Relaxed structures: Sr2Ca2SiGe

Biaxial strain was applied to Sr2Ca2SiGe in the (001) plane. Positive strain is tensile. Indices refer to the conventional cell of the ordered crystal (Imma). On the tetragonal axes of the simpler crystal in which Si and Ge aren't told apart, (001) is of the type {001}. The atoms and the rest of the lattice relaxed, so that the only stress is the imposed one.

Sr2Ca2SiGe (Imma), relaxed in HSE06 (VASP):
{"group": "Imma", "cell": {"a": 6.997, "b": 6.997, "c": 15.549}, "sites": [["Ca", "8g", 0.25, 0.0007, 0.75], ["Ge", "4e", 0, 0.25, 0.3649], ["Si", "4e", 0, 0.25, 0.864], ["Sr", "4e", 0, 0.25, 0.0665], ["Sr", "4e", 0, 0.25, 0.5671]]}

Sr2Ca2SiGe (Imma), -3% biaxial strain in the (001) plane, relaxed in HSE06 (VASP):
{"group": "Imma", "cell": {"a": 6.787, "b": 6.788, "c": 15.921}, "sites": [["Ca", "8g", 0.25, 0.0006, 0.25], ["Ge", "4e", 0, 0.25, 0.8675], ["Si", "4e", 0, 0.25, 0.3666], ["Sr", "4e", 0, 0.25, 0.0675], ["Sr", "4e", 0, 0.25, 0.567]]}

Sr2Ca2SiGe (Imma), -3% biaxial strain in the (001) plane, relaxed in PBEsol (VASP):
{"group": "Imma", "cell": {"a": 6.693, "b": 6.693, "c": 15.74}, "sites": [["Ca", "8g", 0.25, 0.0005, 0.75], ["Ge", "4e", 0, 0.25, 0.1321], ["Si", "4e", 0, 0.25, 0.6327], ["Sr", "4e", 0, 0.25, 0.4328], ["Sr", "4e", 0, 0.25, 0.9325]]}

Sr2Ca2SiGe (Imma), -3% biaxial strain in the (001) plane, relaxed in r2SCAN (VASP):
{"group": "Imma", "cell": {"a": 6.782, "b": 6.782, "c": 15.854}, "sites": [["Ca", "8f", 0.2496, 0, 0.5], ["Ge", "4e", 0, 0.25, 0.883], ["Si", "4e", 0, 0.25, 0.3835], ["Sr", "4e", 0, 0.25, 0.1829], ["Sr", "4e", 0, 0.25, 0.6829]]}

Sr2Ca2SiGe (Imma), -1.5% biaxial strain in the (001) plane, relaxed in HSE06 (VASP):
{"group": "Imma", "cell": {"a": 6.892, "b": 6.893, "c": 15.736}, "sites": [["Ca", "8g", 0.25, 0.0006, 0.25], ["Ge", "4e", 0, 0.25, 0.8664], ["Si", "4e", 0, 0.25, 0.3654], ["Sr", "4e", 0, 0.25, 0.0673], ["Sr", "4e", 0, 0.25, 0.5667]]}

Sr2Ca2SiGe (Imma), -1.5% biaxial strain in the (001) plane, relaxed in PBEsol (VASP):
{"group": "Imma", "cell": {"a": 6.796, "b": 6.796, "c": 15.558}, "sites": [["Ca", "8g", 0.25, 0.0005, 0.25], ["Ge", "4e", 0, 0.25, 0.8668], ["Si", "4e", 0, 0.25, 0.3661], ["Sr", "4e", 0, 0.25, 0.0674], ["Sr", "4e", 0, 0.25, 0.5671]]}

Sr2Ca2SiGe (Imma), -1.5% biaxial strain in the (001) plane, relaxed in r2SCAN (VASP):
{"group": "Imma", "cell": {"a": 6.887, "b": 6.887, "c": 15.669}, "sites": [["Ca", "8f", 0.2496, 0, 0], ["Ge", "4e", 0, 0.25, 0.3843], ["Si", "4e", 0, 0.25, 0.8847], ["Sr", "4e", 0, 0.25, 0.1831], ["Sr", "4e", 0, 0.25, 0.6831]]}

Sr2Ca2SiGe (Imma), +1.5% biaxial strain in the (001) plane, relaxed in HSE06 (VASP):
{"group": "Imma", "cell": {"a": 7.102, "b": 7.102, "c": 15.351}, "sites": [["Ca", "8g", 0.25, 0.0007, 0.75], ["Ge", "4e", 0, 0.25, 0.3632], ["Si", "4e", 0, 0.25, 0.8623], ["Sr", "4e", 0, 0.25, 0.0663], ["Sr", "4e", 0, 0.25, 0.567]]}

Sr2Ca2SiGe (Imma), +1.5% biaxial strain in the (001) plane, relaxed in PBEsol (VASP):
{"group": "Imma", "cell": {"a": 7.003, "b": 7.003, "c": 15.176}, "sites": [["Ca", "8g", 0.25, 0.0005, 0.25], ["Ge", "4e", 0, 0.25, 0.6366], ["Si", "4e", 0, 0.25, 0.1371], ["Sr", "4e", 0, 0.25, 0.4329], ["Sr", "4e", 0, 0.25, 0.9332]]}

Sr2Ca2SiGe (Imma), +1.5% biaxial strain in the (001) plane, relaxed in r2SCAN (VASP):
{"group": "Imma", "cell": {"a": 7.097, "b": 7.097, "c": 15.282}, "sites": [["Ca", "8f", 0.2496, 0, 0.5], ["Ge", "4e", 0, 0.25, 0.8875], ["Si", "4e", 0, 0.25, 0.3879], ["Sr", "4e", 0, 0.25, 0.1834], ["Sr", "4e", 0, 0.25, 0.6834]]}

Sr2Ca2SiGe (Imma), +3% biaxial strain in the (001) plane, relaxed in HSE06 (VASP):
{"group": "Imma", "cell": {"a": 7.207, "b": 7.207, "c": 15.14}, "sites": [["Ca", "8g", 0.25, 0.0007, 0.25], ["Ge", "4e", 0, 0.25, 0.8613], ["Si", "4e", 0, 0.25, 0.3603], ["Sr", "4e", 0, 0.25, 0.0669], ["Sr", "4e", 0, 0.25, 0.566]]}

Sr2Ca2SiGe (Imma), +3% biaxial strain in the (001) plane, relaxed in PBEsol (VASP):
{"group": "Imma", "cell": {"a": 7.107, "b": 7.107, "c": 14.972}, "sites": [["Ca", "8g", 0.25, 0.0005, 0.75], ["Ge", "4e", 0, 0.25, 0.3615], ["Si", "4e", 0, 0.25, 0.8609], ["Sr", "4e", 0, 0.25, 0.0666], ["Sr", "4e", 0, 0.25, 0.567]]}

Sr2Ca2SiGe (Imma), +3% biaxial strain in the (001) plane, relaxed in r2SCAN (VASP):
{"group": "Imma", "cell": {"a": 7.201, "b": 7.201, "c": 15.075}, "sites": [["Ca", "8f", 0.2496, 0, 0], ["Ge", "4e", 0, 0.25, 0.3895], ["Si", "4e", 0, 0.25, 0.8899], ["Sr", "4e", 0, 0.25, 0.1835], ["Sr", "4e", 0, 0.25, 0.6836]]}

Sr2Ca2SiGe (Imma), +3% biaxial strain in the (001) plane, other dimensions held, relaxed in HSE06 (VASP):
{"group": "Imma", "cell": {"a": 7.207, "b": 7.207, "c": 15.549}, "sites": [["Ca", "8g", 0.25, 0.0007, 0.25], ["Ge", "4e", 0, 0.25, 0.8625], ["Si", "4e", 0, 0.25, 0.3615], ["Sr", "4e", 0, 0.25, 0.0664], ["Sr", "4e", 0, 0.25, 0.5656]]}

Sr2Ca2SiGe (Imma), +3% biaxial strain in the (001) plane, other dimensions held, relaxed in PBEsol (VASP):
{"group": "Imma", "cell": {"a": 7.107, "b": 7.107, "c": 15.37}, "sites": [["Ca", "8g", 0.25, 0.0006, 0.75], ["Ge", "4e", 0, 0.25, 0.3626], ["Si", "4e", 0, 0.25, 0.862], ["Sr", "4e", 0, 0.25, 0.0661], ["Sr", "4e", 0, 0.25, 0.5665]]}

Sr2Ca2SiGe (Imma), +3% biaxial strain in the (001) plane, other dimensions held, relaxed in r2SCAN (VASP):
{"group": "Imma", "cell": {"a": 7.201, "b": 7.201, "c": 15.479}, "sites": [["Ca", "8f", 0.2496, 0, 0], ["Ge", "4e", 0, 0.25, 0.3882], ["Si", "4e", 0, 0.25, 0.8888], ["Sr", "4e", 0, 0.25, 0.184], ["Sr", "4e", 0, 0.25, 0.6842]]}
